Relaxed structures from a DFT study of interstitial Mg in Ga2O3 (C2/m)

They can include metastable forms and reference structures, such as a clean host or a free molecule. Learned potentials proposed many of the starting structures, and made any amorphous part.

A periodic cell (Ga32MgO48, charge +2), relaxed in r2SCAN:
81
Lattice="7.5168 1.5199 -5.6385 -6.1282 7.5993 -0.0024 4.7396 7.5993 5.6432" pbc="T T T"
O 3.454 6.075 -5.309
Ga 5.306 6.159 -4.755
Ga 5.353 2.956 -4.749
O 7.298 3.066 -4.253
O 1.075 7.443 -4.298
Ga 2.166 5.997 -3.952
Ga 1.948 8.968 -4.026
Mg 3.192 11.114 -3.782
O 5.035 1.489 -3.505
O 5.126 4.538 -3.512
O 4.97 7.6 -3.485
Ga 7.067 4.661 -3.189
O 2.56 9.187 -2.281
O 2.79 3.122 -2.227
O 2.708 6.021 -2.191
O 8.677 7.516 -2.212
O 2.531 12.103 -2.231
Ga 5.061 4.502 -1.67
Ga -0.667 6.1 -1.716
Ga 5.461 7.535 -1.721
Ga -0.638 9.107 -1.725
O 6.414 5.906 -1.586
Ga 5.524 10.607 -1.601
O 0.257 10.741 -1.535
O 0.319 4.574 -1.429
O 0.381 7.594 -1.449
O 6.459 9.051 -1.391
O 6.482 12.145 -1.367
Ga 2.302 1.582 -1.076
Ga 2.283 7.583 -1.078
Ga 8.363 9.075 -1.094
Ga 8.384 6.058 -0.989
Ga 2.15 4.537 -0.936
Ga 2.187 10.607 -0.947
O -2.025 6.125 -0.417
O 4.147 7.598 -0.385
O -1.916 9.089 -0.367
O 10.275 9.078 -0.41
O 4.122 10.627 -0.374
O 4.128 13.632 -0.366
O 4.072 4.62 -0.228
O 2.186 3.005 0.291
O 8.178 7.567 0.328
O 2.069 9.1 0.306
O 8.216 10.611 0.326
O 2.06 12.147 0.329
O 2.056 6.086 0.355
O -4.088 7.705 0.448
Ga -2.134 7.592 1.019
Ga 3.994 9.123 1.02
Ga -2.051 10.681 0.998
Ga 3.982 12.131 1.049
Ga 3.915 15.135 1.016
Ga 3.943 6.098 1.101
O -0.328 4.542 1.275
O 5.88 6.089 1.328
O -0.187 10.618 1.307
O -0.25 7.56 1.361
O 5.891 9.13 1.385
O 5.88 12.112 1.384
Ga 0.719 6.005 1.645
Ga 0.76 9.066 1.644
Ga 6.865 7.603 1.669
Ga 6.919 10.623 1.675
Ga 0.743 12.17 1.659
O 3.647 4.542 2.235
O 3.592 7.624 2.188
O -2.484 9.152 2.227
O 3.574 10.62 2.18
O 3.535 13.644 2.181
O 1.198 9.08 3.415
O 1.197 12.163 3.427
O 1.219 15.233 3.442
Ga 4.122 7.63 3.941
Ga 4.084 10.639 3.95
Ga -2.02 12.159 4.002
O 5.119 9.148 4.232
O -1.043 13.702 4.275
Ga 0.858 10.619 4.55
Ga 0.843 13.701 4.552
O 2.729 10.619 5.234

A periodic cell (Ga32MgO48, charge +2), relaxed in r2SCAN:
81
Lattice="7.5168 1.5199 -5.6385 -6.1282 7.5993 -0.0024 4.7396 7.5993 5.6432" pbc="T T T"
O 3.44 6.045 -5.351
Ga 5.299 6.058 -4.646
Ga 5.288 3.024 -4.528
O 7.414 2.897 -4.286
O 1.174 7.767 -4.302
Ga 2.09 6.176 -4.04
Ga 2.844 9.442 -3.69
O 4.833 7.652 -3.555
O 4.911 1.531 -3.39
O 5.005 4.558 -3.447
O 2.524 3.029 -2.264
O 2.535 6.087 -2.261
O 8.791 7.712 -2.183
O 2.548 12.157 -2.234
O 2.597 9.138 -2.004
Ga 5.374 7.592 -1.788
Ga 5.468 4.599 -1.665
Ga -0.637 6.059 -1.688
Ga -0.654 9.129 -1.657
Ga 5.33 10.673 -1.727
O 6.463 6.137 -1.462
O 6.333 9.145 -1.514
O 6.414 12.134 -1.488
O 0.311 4.527 -1.383
O 0.303 7.596 -1.355
O 0.298 10.665 -1.363
Ga 2.205 1.511 -1.181
Ga 2.215 4.561 -1.11
Ga 8.372 6.097 -1.065
Ga 2.199 7.55 -1.012
Ga 2.169 10.686 -0.952
Ga 8.101 9.082 -0.929
O 4.1 7.555 -0.476
O 4.091 4.529 -0.406
O -2.024 6.053 -0.425
O -2.041 9.082 -0.372
O 4.099 13.712 -0.362
O 4.091 10.678 -0.35
O 10.298 9.12 -0.206
O -4.172 7.581 0.209
O 2.008 3.008 0.286
O 2.022 6.032 0.306
O 8.139 10.62 0.324
O 8.133 7.602 0.35
O 2.021 9.141 0.382
O 2.04 12.17 0.357
Ga -2.068 7.546 0.876
Ga 3.969 9.1 0.937
Ga 3.944 6.032 0.968
Ga -2.271 10.625 0.986
Ga 3.942 12.153 1.052
Ga 3.886 15.197 1.116
O 5.839 6.002 1.314
O 5.867 9.124 1.261
O 5.848 12.226 1.318
O -0.312 4.589 1.376
O -0.271 7.572 1.395
O -0.371 10.559 1.392
Ga 0.678 3.063 1.621
Ga 6.739 7.559 1.642
Ga 6.775 10.676 1.616
Ga 0.668 12.081 1.618
Ga 0.762 6.062 1.673
Ga 0.705 9.099 1.666
O 3.63 7.561 1.943
O -2.844 8.973 2.14
O 3.53 4.523 2.169
O 3.633 10.593 2.204
O 3.591 13.672 2.201
O 1.218 12.048 3.369
O 1.207 15.164 3.373
O 1.271 9.016 3.452
Mg 2.996 7.994 3.561
Ga -2.089 12.199 3.942
Ga 4.093 10.599 3.986
O 4.929 8.948 4.238
O -1.055 13.691 4.251
Ga 0.873 13.583 4.437
Ga 0.803 10.603 4.596
O 2.734 10.571 5.293
Ga 4.714 7.48 5.495

A periodic cell (Ga32MgO48, charge +2), relaxed in r2SCAN:
81
Lattice="7.5168 1.5199 -5.6385 -6.1282 7.5993 -0.0024 4.7396 7.5993 5.6432" pbc="T T T"
O 3.413 6.087 -5.313
Ga 5.379 6.057 -4.754
Ga 5.331 3.073 -4.589
O 7.24 3.087 -4.261
O 1.063 7.612 -4.283
Ga 2.043 6.076 -4.052
Ga 8.224 4.625 -3.951
Ga 2.051 9.138 -4.017
O 5.105 7.605 -3.584
O 4.933 1.552 -3.469
O 5.036 4.638 -3.473
Ga 6.71 7.604 -2.609
O 2.622 6.174 -2.278
O 2.564 3.007 -2.221
O 2.605 8.999 -2.215
O 2.569 12.144 -2.176
Mg 4.06 7.555 -2.076
O 8.599 7.598 -2.074
Ga 5.509 4.603 -1.696
Ga -0.734 6.026 -1.725
Ga -0.772 9.171 -1.711
Ga 5.422 10.569 -1.679
O 0.293 4.528 -1.413
O 6.423 6.168 -1.395
O 0.151 7.606 -1.381
O 6.432 9.05 -1.411
O 0.31 10.632 -1.415
O 6.362 12.142 -1.412
Ga 2.136 1.494 -1.056
Ga 2.22 4.535 -1.14
Ga 2.202 10.619 -1.054
Ga 8.312 6 -0.901
Ga 1.919 7.638 -0.867
Ga 8.305 9.208 -0.884
O 4.129 4.547 -0.414
O -2.043 6.064 -0.416
O -2.053 9.121 -0.372
O 4.065 10.596 -0.376
O 4.071 13.664 -0.358
O 10.195 9.134 -0.33
O 3.957 7.633 -0.223
O 2.051 6.007 0.142
O 2.006 3.024 0.326
O -4.11 7.574 0.335
O 8.156 7.603 0.398
O 1.898 9.147 0.374
O 8.137 10.688 0.401
O 2.006 12.117 0.374
Ga 4.044 6.072 0.885
Ga -2.16 7.62 0.88
Ga 3.85 9.078 1.032
Ga -2.27 10.63 1.023
Ga 3.918 12.121 1.029
Ga 3.907 15.198 1.049
O 5.842 6.051 1.398
O 5.761 9.088 1.401
O -0.376 10.637 1.401
O 5.807 12.143 1.383
O -0.152 4.752 1.538
O -0.153 7.425 1.525
Ga 6.804 7.597 1.665
Ga 6.768 10.607 1.671
Ga 0.688 12.115 1.69
Ga 1.411 6.109 1.788
Ga 0.606 9.109 1.751
O 3.358 4.631 2.141
O 3.254 7.429 2.211
O -2.527 9.049 2.161
O 3.518 10.595 2.173
O 3.545 13.651 2.162
O 1.172 12.146 3.443
O 1.162 15.191 3.434
O 1.158 9.139 3.495
Ga 3.949 7.547 3.943
Ga 4.031 10.6 3.931
Ga -2.164 12.128 3.917
O 4.98 9.052 4.203
O -1.149 13.643 4.206
Ga 0.76 10.661 4.601
Ga 0.756 13.672 4.564
O 2.725 10.644 5.27

A periodic cell (Ga64MgO96, charge +2), relaxed in r2SCAN:
161
Lattice="0 -12.1589 0 10.8679 0 5.6456 -2.7772 -6.0795 11.2817" pbc="T T T"
O -0.233 -10.586 1.428
O -0.285 -4.637 1.381
Ga 0.543 -12.29 1.657
Ga 0.736 -6.168 1.653
Ga 0.721 -3.135 1.661
Mg 1.794 -10.089 1.844
O 3.619 -10.582 2.231
O 3.608 -7.624 2.182
O 3.551 -4.558 2.208
O 3.574 -1.496 2.202
Ga -0.473 -8.999 2.481
O 1.135 -12.089 3.404
O 1.112 -9.154 3.439
O 1.143 -6.146 3.45
O 1.191 -3.051 3.427
Ga 4.099 -10.635 4.032
Ga 4.061 -7.599 3.957
Ga 4.035 -4.554 3.978
Ga 4.048 -1.519 3.972
O 5.053 -12.167 4.279
O 5.06 -9.107 4.293
O 5.029 -6.073 4.269
O 5.034 -3.039 4.266
Ga 0.834 -13.683 4.582
Ga 6.954 -12.171 4.593
Ga 6.959 -9.116 4.583
Ga 6.925 -6.053 4.568
Ga 0.824 -4.574 4.586
Ga 6.942 -3.046 4.597
Ga 0.771 -10.658 4.724
Ga 0.848 -7.591 4.697
O 2.7 -13.65 5.264
O 8.864 -12.171 5.282
O 2.703 -10.629 5.281
O 8.837 -9.124 5.289
O 2.727 -7.625 5.284
O 8.821 -6.048 5.251
O 2.699 -4.58 5.284
O 8.825 -3.052 5.311
O 0.626 -12.151 5.991
O 6.794 -10.639 6.016
O 0.633 -9.115 6.01
O 6.771 -7.612 6.002
O 0.641 -6.101 6.004
O 6.775 -4.562 5.986
O 0.66 -3.04 5.967
O 6.777 -1.515 6.002
Ga 8.675 -10.703 6.585
Ga 8.624 -7.508 6.56
Ga 2.557 -12.155 6.682
Ga 2.567 -9.12 6.71
Ga 2.564 -6.076 6.692
Ga 8.664 -4.562 6.698
Ga 2.537 -3.044 6.681
Ga 8.618 -1.572 6.707
O -1.677 -13.67 6.994
O 4.462 -12.137 7.024
O -1.69 -10.63 6.994
O 4.463 -9.122 7.049
O -1.683 -7.586 6.984
O 10.509 -7.602 6.959
O 4.464 -6.085 7.035
O -1.666 -4.55 7.018
O 4.445 -3.038 7.009
O 10.525 -1.65 7
Ga -0.669 -15.182 7.28
Ga 5.435 -13.673 7.307
Ga -0.702 -12.152 7.328
Ga 5.471 -10.632 7.345
Ga -0.708 -9.11 7.329
Ga 5.457 -7.598 7.34
Ga -0.685 -6.071 7.329
Ga 5.457 -4.553 7.306
O 2.194 -13.671 7.818
O 8.37 -12.166 7.83
O 2.163 -10.642 7.832
O 2.168 -7.593 7.836
O 8.265 -6.088 7.833
O 2.187 -4.564 7.84
O 8.465 -9.139 7.862
O 8.28 -3.073 7.873
O -0.153 -15.167 9.027
O 5.948 -13.661 9.071
O -0.195 -12.152 9.084
O 6.023 -10.581 9.108
O -0.201 -9.106 9.086
O 5.996 -7.648 9.107
O -0.22 -6.067 9.11
O 5.933 -4.562 9.079
Ga 2.716 -13.656 9.574
Ga 8.777 -12.169 9.623
Ga 2.624 -10.646 9.61
Ga 2.623 -7.58 9.614
Ga 8.785 -6.117 9.591
Ga 2.718 -4.566 9.599
Ga 8.804 -3.062 9.63
Ga 8.454 -9.17 9.737
O 9.721 -10.557 9.828
O 9.747 -7.749 9.755
O 3.684 -15.188 9.891
O 9.798 -13.68 9.882
O 3.697 -12.123 9.862
O 3.609 -9.112 9.887
O 3.686 -6.103 9.889
O 9.787 -4.602 9.903
Ga -0.521 -16.654 10.2
Ga 5.589 -15.192 10.227
Ga -0.544 -13.691 10.249
Ga 5.59 -12.144 10.243
Ga -0.555 -10.64 10.238
Ga -0.568 -7.592 10.243
Ga 5.591 -6.082 10.238
Ga 5.461 -9.109 10.31
O 1.397 -16.752 10.921
O 7.471 -15.195 10.934
O 1.4 -13.617 10.888
O 7.466 -12.134 10.942
O 1.32 -10.625 10.937
O 1.294 -7.564 10.934
O 7.478 -6.108 10.93
O 7.33 -9.11 11.087
O -0.576 -15.191 11.55
O 5.419 -13.665 11.626
O -0.715 -12.174 11.637
O -0.735 -9.104 11.636
O 5.426 -4.564 11.628
O 5.366 -10.642 11.652
O 5.364 -7.576 11.661
O -0.768 -5.952 11.765
Ga 1.314 -15.122 12.185
Ga 7.289 -13.682 12.335
Ga 1.163 -12.151 12.328
Ga 1.138 -9.111 12.34
Ga 1.185 -6.075 12.315
Ga 7.304 -4.54 12.324
Ga 7.238 -10.641 12.412
Ga 7.244 -7.573 12.4
O 3.041 -9.1 12.647
O 3.143 -15.189 12.654
O 3.064 -12.159 12.66
O 3.07 -6.054 12.68
Ga 4.022 -10.624 12.945
Ga 4.115 -16.721 12.95
Ga 4.106 -13.649 12.95
Ga 4.035 -7.587 12.97
O 6.925 -15.192 13.5
O 6.91 -12.167 13.505
O 6.917 -6.045 13.501
O 6.912 -9.103 13.554
O 4.54 -16.725 14.736
O 4.537 -13.665 14.731
O 4.521 -10.622 14.707
O 4.537 -7.603 14.732
Ga 7.424 -15.178 15.275
Ga 7.418 -12.145 15.267
Ga 7.402 -9.102 15.317
Ga 7.426 -6.048 15.257
O 8.413 -13.659 15.544
O 8.418 -16.695 15.569
O 8.407 -10.624 15.56
O 8.405 -7.574 15.577

A periodic cell (Ga32MgO48, charge +2), relaxed in r2SCAN:
81
Lattice="7.5168 1.5199 -5.6385 -6.1282 7.5993 -0.0024 4.7396 7.5993 5.6432" pbc="T T T"
O 3.416 6.129 -5.254
Ga 5.315 3.078 -4.683
Ga 5.323 6.103 -4.557
O 7.195 3.034 -4.294
O 1.06 7.569 -4.26
Ga 8.156 4.581 -4.006
Ga 2.041 6.037 -3.991
Ga 2.039 9.102 -3.999
O 4.783 1.494 -3.703
O 4.966 4.554 -3.441
O 5.003 7.622 -3.397
O 2.686 2.98 -2.153
O 2.537 6.04 -2.22
O 8.679 7.603 -2.197
O 2.552 9.098 -2.233
O 2.514 12.138 -2.243
Ga -1.224 9.068 -1.986
Ga 5.406 4.509 -1.665
Ga -0.711 6.072 -1.672
Ga 5.49 7.58 -1.631
Ga 5.476 10.661 -1.643
O 0.295 4.537 -1.436
O 6.412 6.021 -1.36
O 0.138 7.714 -1.423
O 0.13 10.467 -1.444
O 6.449 12.194 -1.377
O 6.442 9.128 -1.335
Ga 8.319 6.056 -1.08
Ga 2.225 7.564 -1.13
Ga 2.214 10.639 -1.135
Ga 2.095 1.529 -0.958
Ga 2.202 4.539 -1.023
Ga 8.323 9.079 -0.958
O 4.108 7.597 -0.367
O 10.238 9.075 -0.382
O 4.099 10.617 -0.366
O 4.093 13.631 -0.384
O 4.107 4.54 -0.306
O -2.008 6.126 -0.306
O -1.992 9.127 -0.281
Mg -0.003 9.117 0.007
O 2.017 6.1 0.305
O 8.142 7.528 0.326
O 1.99 9.116 0.272
O 2.004 12.116 0.309
O 2.017 3.038 0.366
O -4.101 7.625 0.367
O 8.139 10.686 0.388
Ga 4.029 9.109 0.949
Ga 3.933 15.124 0.944
Ga 3.92 6.099 1.025
Ga 3.881 12.121 1.028
Ga -2.218 7.604 1.134
Ga -2.225 10.677 1.124
O -0.285 4.619 1.362
O 5.825 6.104 1.436
O 5.865 9.1 1.437
O -0.136 10.527 1.425
O 5.792 12.095 1.407
O -0.127 7.778 1.452
Ga 0.717 6.137 1.667
Ga 6.89 7.587 1.705
Ga 6.864 10.624 1.725
Ga 0.704 12.171 1.674
Ga 1.255 9.189 1.988
O 3.583 4.598 2.219
O 3.43 7.663 2.15
O -2.554 9.145 2.23
O 3.386 10.546 2.168
O 3.543 13.65 2.187
O 1.188 12.19 3.459
O 1.33 15.283 3.474
O 1.329 9.145 3.709
Ga 3.994 7.614 3.916
Ga 3.971 10.653 3.938
Ga -2.052 12.202 3.987
O 4.992 9.139 4.21
O -1.065 13.742 4.237
Ga 0.848 13.718 4.617
Ga 0.799 10.714 4.702
O 2.722 10.71 5.32

A periodic cell (Ga32MgO48, charge +2), relaxed in HSE06:
81
Lattice="7.5168 1.5199 -5.6385 -6.1282 7.5993 -0.0024 4.7396 7.5993 5.6432" pbc="T T T"
O 3.445 6.075 -5.291
Ga 5.333 2.953 -4.713
Ga 5.274 6.188 -4.731
O 7.292 3.053 -4.261
O 1.067 7.456 -4.315
Ga 2.129 5.996 -3.969
Ga 1.944 8.965 -4.017
Mg 3.233 11.074 -3.781
O 5.046 1.486 -3.482
O 4.97 7.621 -3.474
O 5.214 4.541 -3.437
Ga 7.135 4.695 -3.334
O 2.546 9.165 -2.276
O 2.495 12.1 -2.266
O 2.66 3.076 -2.233
O 2.619 6.03 -2.208
O 8.695 7.536 -2.226
Ga -0.665 6.08 -1.704
Ga 5.465 7.564 -1.716
Ga -0.652 9.085 -1.702
Ga 5.296 4.523 -1.559
O 6.475 5.977 -1.563
Ga 5.537 10.616 -1.595
O 0.303 4.559 -1.413
O 0.359 7.58 -1.428
O 6.471 9.065 -1.39
O 0.291 10.662 -1.439
O 6.485 12.153 -1.359
Ga 2.257 1.575 -1.069
Ga 2.271 7.57 -1.082
Ga 8.374 9.078 -1.098
Ga 2.167 4.527 -0.99
Ga 8.401 6.068 -1.01
Ga 2.192 10.591 -0.957
O -2.056 6.135 -0.429
O 4.142 7.587 -0.403
O -1.945 9.089 -0.371
O 10.262 9.085 -0.404
O 4.116 10.624 -0.392
O 4.124 13.631 -0.388
O 4.086 4.61 -0.293
O 2.189 3.019 0.31
O 8.188 7.564 0.336
O 2.078 9.091 0.325
O 2.069 12.142 0.325
O 2.075 6.077 0.352
O 8.21 10.618 0.353
O -4.089 7.754 0.492
Ga -2.134 7.604 1.01
Ga 3.979 9.109 1.027
Ga -2.055 10.695 0.981
Ga 3.97 12.121 1.049
Ga 3.909 15.133 1.03
Ga 3.944 6.091 1.083
O -0.347 4.622 1.24
O 5.889 6.073 1.311
O 5.877 9.112 1.349
O -0.192 10.631 1.317
O -0.246 7.577 1.36
O 5.866 12.108 1.358
Ga 0.742 6.043 1.634
Ga 0.751 9.085 1.644
Ga 6.85 7.597 1.651
Ga 6.876 10.611 1.661
Ga 0.755 12.166 1.652
O 3.67 4.546 2.221
O 3.619 7.605 2.188
O -2.442 9.16 2.238
O 3.595 10.613 2.186
O 3.558 13.637 2.185
O 1.188 9.089 3.417
O 1.192 12.15 3.42
O 1.169 15.227 3.433
Ga 4.104 7.615 3.949
Ga 4.069 10.631 3.966
Ga -2.017 12.155 3.99
O 5.077 9.132 4.253
O -1.046 13.694 4.276
Ga 0.842 13.684 4.508
Ga 0.86 10.613 4.56
O 2.717 10.625 5.262

A periodic cell (Ga32MgO48, charge +1, net moment 1 μB), relaxed in HSE06:
81
Lattice="7.5168 1.5199 -5.6385 -6.1282 7.5993 -0.0024 4.7396 7.5993 5.6432" pbc="T T T"
O 3.443 6.077 -5.299
Ga 5.336 2.957 -4.714
Ga 5.275 6.184 -4.733
O 7.296 3.057 -4.256
O 1.063 7.453 -4.312
Ga 2.133 5.994 -3.968
Ga 1.945 8.963 -4.018
Mg 3.231 11.071 -3.783
O 5.04 1.488 -3.484
O 4.966 7.619 -3.476
O 5.211 4.544 -3.447
Ga 7.138 4.703 -3.325
O 2.553 9.164 -2.277
O 2.506 12.101 -2.264
O 2.659 3.076 -2.228
O 2.622 6.029 -2.205
O 8.704 7.537 -2.225
Ga -0.666 6.081 -1.703
Ga 5.465 7.56 -1.717
Ga -0.654 9.088 -1.703
Ga 5.283 4.521 -1.567
O 6.48 5.969 -1.574
Ga 5.537 10.613 -1.594
O 0.305 4.559 -1.417
O 0.36 7.581 -1.431
O 6.473 9.062 -1.391
O 0.294 10.665 -1.445
O 6.486 12.152 -1.359
Ga 2.254 1.574 -1.064
Ga 2.272 7.572 -1.082
Ga 8.376 9.079 -1.096
Ga 2.165 4.529 -0.986
Ga 8.406 6.067 -1.01
Ga 2.192 10.59 -0.958
O -2.054 6.138 -0.425
O 4.145 7.588 -0.397
O -1.943 9.094 -0.367
O 10.264 9.083 -0.397
O 4.119 10.623 -0.388
O 4.127 13.629 -0.384
O 4.085 4.609 -0.284
O 2.182 3.021 0.312
O 2.073 6.079 0.349
O 8.186 7.564 0.333
O 2.074 9.09 0.323
O 8.208 10.615 0.348
O 2.067 12.143 0.32
O -4.089 7.755 0.487
Ga -2.133 7.604 1.008
Ga 3.978 9.109 1.025
Ga -2.057 10.693 0.983
Ga 3.969 12.119 1.049
Ga 3.907 15.131 1.033
Ga 3.942 6.093 1.085
O -0.344 4.624 1.236
O 5.885 6.074 1.313
O -0.194 10.633 1.319
O -0.247 7.577 1.364
O 5.876 9.112 1.352
O 5.864 12.107 1.36
Ga 0.745 6.044 1.636
Ga 0.751 9.086 1.644
Ga 0.758 12.167 1.649
Ga 6.852 7.596 1.651
Ga 6.879 10.611 1.663
O 3.665 4.546 2.222
O 3.614 7.608 2.19
O -2.442 9.158 2.238
O 3.591 10.612 2.186
O 3.553 13.634 2.186
O 1.192 9.089 3.417
O 1.196 12.15 3.418
O 1.173 15.228 3.434
Ga 4.1 7.615 3.952
Ga 4.067 10.631 3.965
Ga -2.018 12.155 3.99
O 5.078 9.133 4.25
O -1.046 13.695 4.274
Ga 0.842 13.682 4.507
Ga 0.86 10.614 4.557
O 2.717 10.626 5.263

A periodic cell (Ga32MgO48, charge +2), relaxed in DD-RSH-CAM:
81
Lattice="7.5168 1.5199 -5.6385 -6.1282 7.5993 -0.0024 4.7396 7.5993 5.6432" pbc="T T T"
O 3.45 6.073 -5.285
Ga 5.336 2.954 -4.718
Ga 5.275 6.192 -4.737
O 1.084 7.478 -4.32
O 7.302 3.067 -4.246
Ga 2.12 6.007 -3.975
Ga 1.956 8.987 -4.005
Mg 3.239 11.115 -3.785
O 5.086 1.486 -3.487
O 4.99 7.626 -3.481
O 5.231 4.535 -3.434
Ga 7.13 4.699 -3.327
O 2.51 9.153 -2.253
O 2.477 12.097 -2.256
O 2.604 3.066 -2.231
O 2.568 6.032 -2.205
O 8.66 7.539 -2.221
Ga -0.659 6.076 -1.698
Ga 5.468 7.564 -1.721
Ga -0.641 9.085 -1.702
Ga 5.31 4.521 -1.556
O 6.472 5.971 -1.567
Ga 5.535 10.614 -1.605
O 0.293 4.556 -1.386
O 0.348 7.577 -1.412
O 6.462 9.065 -1.39
O 0.291 10.662 -1.429
O 6.477 12.146 -1.356
Ga 2.248 1.57 -1.066
Ga 2.259 7.564 -1.07
Ga 8.366 9.078 -1.092
Ga 2.164 4.528 -0.992
Ga 8.406 6.07 -1.002
Ga 2.195 10.586 -0.951
O -2.068 6.128 -0.441
O 4.135 7.579 -0.416
O -1.947 9.084 -0.385
O 10.257 9.094 -0.413
O 4.116 10.62 -0.395
O 4.125 13.637 -0.399
O 4.085 4.611 -0.308
O 2.215 3.019 0.303
O 8.201 7.559 0.347
O 2.083 9.095 0.342
O 2.08 12.141 0.332
O 2.075 6.074 0.367
O 8.213 10.613 0.361
O -4.081 7.776 0.51
Ga -2.139 7.609 0.999
Ga 3.989 9.107 1.026
Ga -2.047 10.7 0.967
Ga 3.982 12.118 1.047
Ga 3.928 15.134 1.027
Ga 3.952 6.09 1.071
O -0.361 4.628 1.26
O 5.9 6.07 1.3
O 5.886 9.109 1.335
O -0.191 10.629 1.306
O 5.875 12.114 1.347
O -0.252 7.58 1.357
Ga 0.729 6.047 1.633
Ga 6.848 7.595 1.646
Ga 0.742 9.084 1.642
Ga 0.751 12.161 1.642
Ga 6.866 10.612 1.655
O 3.707 4.548 2.21
O 3.665 7.601 2.182
O -2.445 9.172 2.231
O 3.643 10.613 2.186
O 3.61 13.637 2.18
O 1.152 9.086 3.419
O 1.157 12.138 3.416
O 1.131 15.218 3.435
Ga 4.11 7.609 3.952
Ga 4.076 10.627 3.974
Ga -2.009 12.15 3.983
O 5.067 9.127 4.268
O -1.05 13.687 4.279
Ga 0.836 13.667 4.495
Ga 0.851 10.605 4.564
O 2.708 10.622 5.256

A periodic cell (Ga32MgO48, charge +1, net moment 1 μB), relaxed in DD-RSH-CAM:
81
Lattice="7.5168 1.5199 -5.6385 -6.1282 7.5993 -0.0024 4.7396 7.5993 5.6432" pbc="T T T"
O 3.449 6.073 -5.29
Ga 5.34 2.958 -4.716
Ga 5.276 6.188 -4.737
O 1.08 7.473 -4.319
O 7.307 3.067 -4.242
Ga 2.123 6.004 -3.975
Ga 1.955 8.983 -4.006
Mg 3.238 11.106 -3.788
O 5.083 1.488 -3.488
O 4.993 7.624 -3.483
O 5.235 4.539 -3.441
Ga 7.137 4.707 -3.327
O 2.517 9.151 -2.255
O 2.487 12.097 -2.258
O 2.601 3.065 -2.229
O 2.57 6.03 -2.204
O 8.667 7.54 -2.22
Ga -0.662 6.077 -1.697
Ga 5.467 7.561 -1.719
Ga -0.643 9.088 -1.702
Ga 5.303 4.521 -1.558
O 6.478 5.97 -1.571
Ga 5.533 10.614 -1.603
O 0.294 4.556 -1.393
O 0.348 7.578 -1.413
O 6.463 9.064 -1.39
O 0.296 10.663 -1.431
O 6.479 12.148 -1.357
Ga 2.244 1.567 -1.059
Ga 2.26 7.566 -1.071
Ga 8.366 9.079 -1.09
Ga 2.162 4.527 -0.991
Ga 8.408 6.068 -1.005
Ga 2.194 10.586 -0.951
O -2.068 6.132 -0.436
O 4.138 7.579 -0.409
O -1.946 9.092 -0.382
O 10.257 9.091 -0.406
O 4.117 10.62 -0.394
O 4.126 13.635 -0.396
O 4.083 4.608 -0.303
O 2.206 3.021 0.305
O 8.199 7.559 0.344
O 2.082 9.093 0.34
O 2.079 12.14 0.328
O 2.076 6.076 0.362
O 8.213 10.612 0.359
O -4.081 7.778 0.508
Ga -2.138 7.611 0.999
Ga 3.986 9.106 1.024
Ga -2.051 10.696 0.967
Ga 3.979 12.118 1.045
Ga 3.925 15.133 1.028
Ga 3.95 6.09 1.071
O -0.355 4.633 1.254
O 5.896 6.069 1.301
O 5.884 9.107 1.337
O -0.193 10.63 1.308
O 5.872 12.112 1.346
O -0.252 7.583 1.359
Ga 0.734 6.051 1.635
Ga 6.85 7.593 1.647
Ga 0.744 9.087 1.643
Ga 0.754 12.161 1.64
Ga 6.867 10.611 1.656
O 3.704 4.547 2.21
O 3.661 7.602 2.184
O -2.446 9.17 2.231
O 3.639 10.612 2.185
O 3.603 13.635 2.181
O 1.152 9.088 3.421
O 1.162 12.138 3.414
O 1.133 15.219 3.437
Ga 4.105 7.607 3.954
Ga 4.073 10.628 3.973
Ga -2.013 12.151 3.983
O 5.066 9.126 4.265
O -1.051 13.688 4.278
Ga 0.837 13.665 4.495
Ga 0.851 10.607 4.564
O 2.709 10.622 5.257

A periodic cell (Ga32MgO48, charge +2), relaxed in r2SCAN:
81
Lattice="7.5168 1.5199 -5.6385 -6.1282 7.5993 -0.0024 4.7396 7.5993 5.6432" pbc="T T T"
O 3.439 6.074 -5.305
Ga 5.333 2.957 -4.714
Ga 5.274 6.182 -4.734
O 7.292 3.052 -4.264
O 1.061 7.45 -4.312
Ga 2.134 5.992 -3.967
Ga 1.95 8.96 -4.019
Mg 3.228 11.071 -3.782
O 5.024 1.489 -3.481
O 4.943 7.617 -3.476
O 5.201 4.543 -3.445
Ga 7.143 4.694 -3.329
O 2.563 9.163 -2.276
O 2.513 12.101 -2.263
O 2.689 3.082 -2.228
O 2.647 6.026 -2.208
O 8.719 7.536 -2.225
Ga -0.668 6.078 -1.706
Ga 5.462 7.559 -1.718
Ga -0.654 9.085 -1.703
Ga 5.282 4.519 -1.564
O 6.48 5.97 -1.568
Ga 5.54 10.612 -1.596
O 0.298 10.665 -1.452
O 0.31 4.557 -1.419
O 0.366 7.578 -1.434
O 6.477 9.058 -1.394
O 6.487 12.153 -1.363
Ga 2.258 1.575 -1.067
Ga 2.274 7.569 -1.079
Ga 8.376 9.079 -1.095
Ga 2.17 4.531 -0.982
Ga 8.403 6.069 -1.01
Ga 2.198 10.592 -0.959
O -2.054 6.137 -0.425
O 4.147 7.584 -0.392
O -1.946 9.095 -0.364
O 10.265 9.079 -0.393
O 4.119 10.624 -0.387
O 4.128 13.63 -0.378
O 4.084 4.614 -0.28
O 2.174 3.023 0.314
O 2.073 6.084 0.345
O 8.182 7.57 0.329
O 2.074 9.089 0.321
O 8.204 10.619 0.343
O 2.067 12.145 0.318
O -4.085 7.757 0.485
Ga -2.134 7.601 1.008
Ga 3.973 9.11 1.029
Ga -2.059 10.696 0.985
Ga 3.965 12.122 1.047
Ga 3.904 15.135 1.03
Ga 3.941 6.096 1.086
O -0.345 4.623 1.231
O 5.882 6.076 1.316
O -0.196 10.632 1.318
O -0.25 7.573 1.363
O 5.869 9.115 1.354
O 5.859 12.106 1.361
Ga 0.748 6.041 1.635
Ga 0.751 9.084 1.647
Ga 6.854 7.6 1.655
Ga 6.879 10.612 1.667
Ga 0.757 12.167 1.651
O 3.647 4.547 2.223
O 3.594 7.61 2.192
O -2.441 9.155 2.237
O 3.572 10.614 2.186
O 3.534 13.638 2.185
O 1.211 9.089 3.418
O 1.215 12.148 3.419
O 1.192 15.231 3.435
Ga 4.1 7.616 3.95
Ga 4.062 10.631 3.965
Ga -2.02 12.156 3.99
O 5.083 9.134 4.249
O -1.042 13.696 4.275
Ga 0.845 13.682 4.505
Ga 0.859 10.614 4.56
O 2.717 10.623 5.27
